Relaxed structures: RbCsZn2P2

In RbCsZn2P2, a fraction x of the P atoms was replaced by As. Every composition used one cell of 12 atoms with 4 of these sites, and the atoms and the lattice relaxed.

Rb2Cs2Zn4AsP3 (Cm), relaxed in PBEsol:
{"group": "Cm", "cell": {"a": 23.326, "b": 4.104, "c": 7.104, "beta": 107.72}, "sites": [["As", "2a", 0.3788, 0.5, 0.2131], ["Cs", "2a", 0.249, 0.5, 0.7473], ["Cs", "2a", 0.2495, 0, 0.2513], ["P", "2a", 0.1205, 0.5, 0.2871], ["P", "2a", 0.1213, 0, 0.7879], ["P", "2a", 0.3793, 0, 0.7115], ["Rb", "2a", 0.0005, 0.5, 0.5015], ["Rb", "2a", 0.001, 0, 0.0002], ["Zn", "2a", 0.1205, 0, 0.4537], ["Zn", "2a", 0.121, 0.5, 0.9542], ["Zn", "2a", 0.3792, 0, 0.0373], ["Zn", "2a", 0.3793, 0.5, 0.5548]]}

Rb2Cs2Zn4AsP3 (Cm), relaxed in r2SCAN:
{"group": "Cm", "cell": {"a": 23.714, "b": 4.127, "c": 7.147, "beta": 107.54}, "sites": [["As", "2a", 0.3794, 0.5, 0.2135], ["Cs", "2a", 0.2491, 0.5, 0.7476], ["Cs", "2a", 0.2495, 0, 0.2511], ["P", "2a", 0.1201, 0.5, 0.2867], ["P", "2a", 0.1207, 0, 0.7874], ["P", "2a", 0.3798, 0, 0.7122], ["Rb", "2a", 0.0004, 0.5, 0.5015], ["Rb", "2a", 0.001, 0, 0.0001], ["Zn", "2a", 0.12, 0, 0.4532], ["Zn", "2a", 0.1204, 0.5, 0.9537], ["Zn", "2a", 0.3797, 0, 0.0379], ["Zn", "2a", 0.3798, 0.5, 0.5551]]}

RbCsZn2AsP (C2/m), relaxed in PBEsol:
{"group": "C2/m", "cell": {"a": 23.405, "b": 4.141, "c": 7.17, "beta": 107.82}, "sites": [["As", "4i", 0.1216, 0, 0.7875], ["Cs", "4i", 0.2495, 0.5, 0.7459], ["P", "4i", 0.1203, 0.5, 0.2879], ["Rb", "2a", 0, 0, 0], ["Rb", "2d", 0, 0.5, 0.5], ["Zn", "4i", 0.1204, 0, 0.4449], ["Zn", "4i", 0.121, 0.5, 0.963]]}

RbCsZn2AsP (C2/m), relaxed in r2SCAN:
{"group": "C2/m", "cell": {"a": 23.793, "b": 4.163, "c": 7.211, "beta": 107.64}, "sites": [["As", "4i", 0.121, 0, 0.7871], ["Cs", "4i", 0.2495, 0.5, 0.7464], ["P", "4i", 0.1198, 0.5, 0.2872], ["Rb", "2a", 0, 0, 0], ["Rb", "2d", 0, 0.5, 0.5], ["Zn", "4i", 0.1199, 0, 0.4447], ["Zn", "4i", 0.1204, 0.5, 0.9623]]}

Rb2Cs2Zn4As3P (Cm), relaxed in PBEsol:
{"group": "Cm", "cell": {"a": 23.478, "b": 4.182, "c": 7.237, "beta": 107.94}, "sites": [["As", "2a", 0.1205, 0, 0.7871], ["As", "2a", 0.1215, 0.5, 0.2881], ["As", "2a", 0.3788, 0, 0.7128], ["Cs", "2a", 0.2504, 0, 0.2487], ["Cs", "2a", 0.251, 0.5, 0.7529], ["P", "2a", 0.3793, 0.5, 0.2119], ["Rb", "2a", 0.499, 0.5, 0], ["Rb", "2a", 0.4996, 0, 0.4988], ["Zn", "2a", 0.1204, 0.5, 0.9535], ["Zn", "2a", 0.1209, 0, 0.454], ["Zn", "2a", 0.3793, 0.5, 0.5373], ["Zn", "2a", 0.3794, 0, 0.055]]}

Rb2Cs2Zn4As3P (Cm), relaxed in r2SCAN:
{"group": "Cm", "cell": {"a": 23.86, "b": 4.203, "c": 7.277, "beta": 107.75}, "sites": [["As", "2a", 0.12, 0, 0.7867], ["As", "2a", 0.1208, 0.5, 0.2874], ["As", "2a", 0.3794, 0, 0.7132], ["Cs", "2a", 0.2504, 0, 0.2489], ["Cs", "2a", 0.2509, 0.5, 0.7526], ["P", "2a", 0.3798, 0.5, 0.2126], ["Rb", "2a", 0.499, 0.5, 0], ["Rb", "2a", 0.4996, 0, 0.4988], ["Zn", "2a", 0.1199, 0.5, 0.9531], ["Zn", "2a", 0.1203, 0, 0.4535], ["Zn", "2a", 0.3798, 0.5, 0.538], ["Zn", "2a", 0.3799, 0, 0.0552]]}

RbCsZn2As2 (P-3m1), relaxed in HSE06:
{"group": "P-3m1", "cell": {"a": 4.273, "c": 11.421}, "sites": [["As", "2d", "1/3", "2/3", 0.7584], ["Cs", "1b", 0, 0, 0.5], ["Rb", "1a", 0, 0, 0], ["Zn", "2d", "1/3", "2/3", 0.2408]]}
